Relaxed structures: LiAlTe2

In LiAlTe2, every Al atom was replaced by Ga or In. Each began in the structure of LiAlTe2, and the atoms and the lattice relaxed within its symmetry.

LiAlTe2 (P3m1), relaxed in r2SCAN (our DFT code):
{"group": "P3m1", "cell": {"a": 4.069, "c": 7.42}, "sites": [["Al", "1b", "1/3", "2/3", 0.4582], ["Li", "1a", 0, 0, 0.0224], ["Te", "1a", 0, 0, 0.6527], ["Te", "1c", "2/3", "1/3", 0.2317]]}

LiAlTe2 (P3m1), relaxed in WC (ABINIT):
{"group": "P3m1", "cell": {"a": 4.032, "c": 7.419}, "sites": [["Al", "1b", "1/3", "2/3", 0.4578], ["Li", "1a", 0, 0, 0.021], ["Te", "1a", 0, 0, 0.6536], ["Te", "1c", "2/3", "1/3", 0.2326]]}

LiAlTe2 (P3m1), relaxed in r2SCAN+rVV10 (VASP):
{"group": "P3m1", "cell": {"a": 4.053, "c": 7.374}, "sites": [["Al", "1b", "1/3", "2/3", 0.4577], ["Li", "1a", 0, 0, 0.0239], ["Te", "1a", 0, 0, 0.6537], ["Te", "1c", "2/3", "1/3", 0.2297]]}

LiGaTe2 (P3m1), unstable to distortion according to a learned potential, relaxed in PBEsol (GPAW):
{"group": "P3m1", "cell": {"a": 4.022, "c": 7.511}, "sites": [["Ga", "1b", "1/3", "2/3", 0.459], ["Li", "1a", 0, 0, 0.0206], ["Te", "1a", 0, 0, 0.6552], ["Te", "1c", "2/3", "1/3", 0.2302]]}

LiGaTe2 (P3m1), unstable to distortion according to a learned potential, relaxed in r2SCAN+rVV10 (VASP):
{"group": "P3m1", "cell": {"a": 4.068, "c": 7.427}, "sites": [["Ga", "1b", "1/3", "2/3", 0.4596], ["Li", "1a", 0, 0, 0.0231], ["Te", "1a", 0, 0, 0.6557], ["Te", "1c", "2/3", "1/3", 0.2266]]}

LiInTe2 (P3m1), unstable to distortion according to a learned potential, relaxed in r2SCAN (our DFT code):
{"group": "P3m1", "cell": {"a": 4.293, "c": 7.509}, "sites": [["In", "1b", "1/3", "2/3", 0.4571], ["Li", "1a", 0, 0, 0.0323], ["Te", "1a", 0, 0, 0.6632], ["Te", "1c", "2/3", "1/3", 0.2123]]}

LiInTe2 (P3m1), unstable to distortion according to a learned potential, relaxed in PBEsol (GPAW):
{"group": "P3m1", "cell": {"a": 4.235, "c": 7.486}, "sites": [["In", "1b", "1/3", "2/3", 0.4569], ["Li", "1a", 0, 0, 0.0305], ["Te", "1a", 0, 0, 0.6636], ["Te", "1c", "2/3", "1/3", 0.214]]}

LiInTe2 (P3m1), unstable to distortion according to a learned potential, relaxed in WC (ABINIT):
{"group": "P3m1", "cell": {"a": 4.246, "c": 7.489}, "sites": [["In", "1b", "1/3", "2/3", 0.4568], ["Li", "1a", 0, 0, 0.0309], ["Te", "1a", 0, 0, 0.6642], ["Te", "1c", "2/3", "1/3", 0.213]]}

LiInTe2 (P3m1), unstable to distortion according to a learned potential, relaxed in r2SCAN+rVV10 (VASP):
{"group": "P3m1", "cell": {"a": 4.268, "c": 7.47}, "sites": [["In", "1b", "1/3", "2/3", 0.4576], ["Li", "1a", 0, 0, 0.0305], ["Te", "1a", 0, 0, 0.6655], ["Te", "1c", "2/3", "1/3", 0.2114]]}

LiGaTe2 (P3m1), held on the lattice of LiAlTe2, relaxed in r2SCAN (our DFT code):
{"group": "P3m1", "cell": {"a": 4.07, "c": 7.42}, "sites": [["Ga", "1b", "1/3", "2/3", 0.4593], ["Li", "1a", 0, 0, 0.0246], ["Te", "1a", 0, 0, 0.6552], ["Te", "1c", "2/3", "1/3", 0.226]]}

LiGaTe2 (P3m1), held on the lattice of LiAlTe2, relaxed in PBEsol (GPAW):
{"group": "P3m1", "cell": {"a": 4.026, "c": 7.422}, "sites": [["Ga", "1b", "1/3", "2/3", 0.4589], ["Li", "1a", 0, 0, 0.0218], ["Te", "1a", 0, 0, 0.6561], ["Te", "1c", "2/3", "1/3", 0.2282]]}

LiGaTe2 (P3m1), held on the lattice of LiAlTe2, relaxed in r2SCAN+rVV10 (VASP):
{"group": "P3m1", "cell": {"a": 4.054, "c": 7.372}, "sites": [["Ga", "1b", "1/3", "2/3", 0.4591], ["Li", "1a", 0, 0, 0.0246], ["Te", "1a", 0, 0, 0.6566], ["Te", "1c", "2/3", "1/3", 0.2247]]}
